Relaxed structures: Ba2MgUO6

In Ba2MgUO6, one O atom in 18 was replaced by H, N or F. All runs used one cell of 30 atoms, in which the atoms and the lattice relaxed.

Ba2MgUO6 (Fm-3m), relaxed in PBEsol (VASP):
{"group": "Fm-3m", "cell": {"a": 8.339}, "sites": [["Ba", "8c", 0.25, 0.25, 0.25], ["Mg", "4a", 0, 0, 0], ["O", "24e", 0, 0, 0.2513], ["U", "4b", 0, 0, 0.5]]}

H substituting for O in Ba2MgUO6 (Fm-3m), 1 in 18, spin-polarized, relaxed in PBEsol (VASP):
30
Lattice="0 -4.171 -4.171 0 -4.171 4.171 -12.5421 0 -4.171" pbc="T T T"
O -12.476 -4.171 -6.27
O -8.435 -4.171 -6.291
O -12.476 -6.27 -4.171
O -8.435 -6.291 -4.171
U -12.513 -4.171 -4.171
O -10.445 -4.171 -4.171
Mg -8.376 -4.171 -4.171
O -6.3 -4.171 -4.171
U -4.189 -4.171 -4.171
O -2.101 -4.171 -4.171
Mg -0.084 -4.171 -4.171
O -12.476 -2.072 -4.171
O -8.435 -2.051 -4.171
Ba -10.477 -6.256 -2.085
Ba -6.223 -6.256 -2.085
Ba -2.087 -6.256 -2.085
O -12.476 -4.171 -2.072
O -8.435 -4.171 -2.051
O -4.177 -4.171 -2.093
Ba -10.477 -2.085 -2.085
Ba -6.223 -2.085 -2.085
Ba -2.087 -2.085 -2.085
O -4.177 -6.264 0
H -10.52 -4.171 0
U -8.314 -4.171 0
O -6.234 -4.171 0
Mg -4.162 -4.171 0
O -2.052 -4.171 0
O -4.177 -2.078 0
O -4.177 -4.171 2.093

N substituting for O in Ba2MgUO6 (Fm-3m), 1 in 18, spin-polarized, relaxed in PBEsol (VASP):
30
Lattice="0 -4.1739 -4.1739 0 -4.1739 4.1739 -12.4995 0 -4.1739" pbc="T T T"
O -8.303 -4.174 -6.253
O -8.303 -6.253 -4.174
U -12.498 -4.174 -4.174
O -10.432 -4.174 -4.174
Mg -8.327 -4.174 -4.174
O -6.236 -4.174 -4.174
U -4.179 -4.174 -4.174
O -2.108 -4.174 -4.174
Mg -0.048 -4.174 -4.174
O -8.303 -2.095 -4.174
Ba -10.384 -6.261 -2.087
Ba -6.282 -6.261 -2.087
Ba -2.096 -6.261 -2.087
O -8.303 -4.174 -2.095
O -4.175 -4.174 -2.096
O -0.008 -4.174 -2.077
Ba -10.384 -2.087 -2.087
Ba -6.282 -2.087 -2.087
Ba -2.096 -2.087 -2.087
O -4.175 -6.27 0
O -0.008 -6.251 0
N -10.32 -4.174 0
U -8.346 -4.174 0
O -6.297 -4.174 0
Mg -4.168 -4.174 0
O -2.071 -4.174 0
O -4.175 -2.078 0
O -0.008 -2.097 0
O -4.175 -4.174 2.096
O -0.008 -4.174 2.077

F substituting for O in Ba2MgUO6 (Fm-3m), 1 in 18, spin-polarized, relaxed in PBEsol (VASP):
30
Lattice="0 -4.1702 -4.1702 0 -4.1702 4.1702 -12.5939 0 -4.1702" pbc="T T T"
O -12.552 -4.17 -6.26
O -8.44 -4.17 -6.28
O -12.552 -6.26 -4.17
O -8.44 -6.28 -4.17
U -12.577 -4.17 -4.17
O -10.494 -4.17 -4.17
Mg -8.399 -4.17 -4.17
O -6.307 -4.17 -4.17
U -4.205 -4.17 -4.17
O -2.118 -4.17 -4.17
Mg -0.106 -4.17 -4.17
O -12.552 -2.08 -4.17
O -8.44 -2.06 -4.17
Ba -10.506 -6.255 -2.085
Ba -6.252 -6.255 -2.085
Ba -2.103 -6.255 -2.085
O -12.552 -4.17 -2.08
O -8.44 -4.17 -2.06
O -4.188 -4.17 -2.095
Ba -10.506 -2.085 -2.085
Ba -6.252 -2.085 -2.085
Ba -2.103 -2.085 -2.085
O -4.188 -6.265 0
F -10.64 -4.17 0
U -8.327 -4.17 0
O -6.244 -4.17 0
Mg -4.176 -4.17 0
O -2.066 -4.17 0
O -4.188 -2.075 0
O -4.188 -4.17 2.095
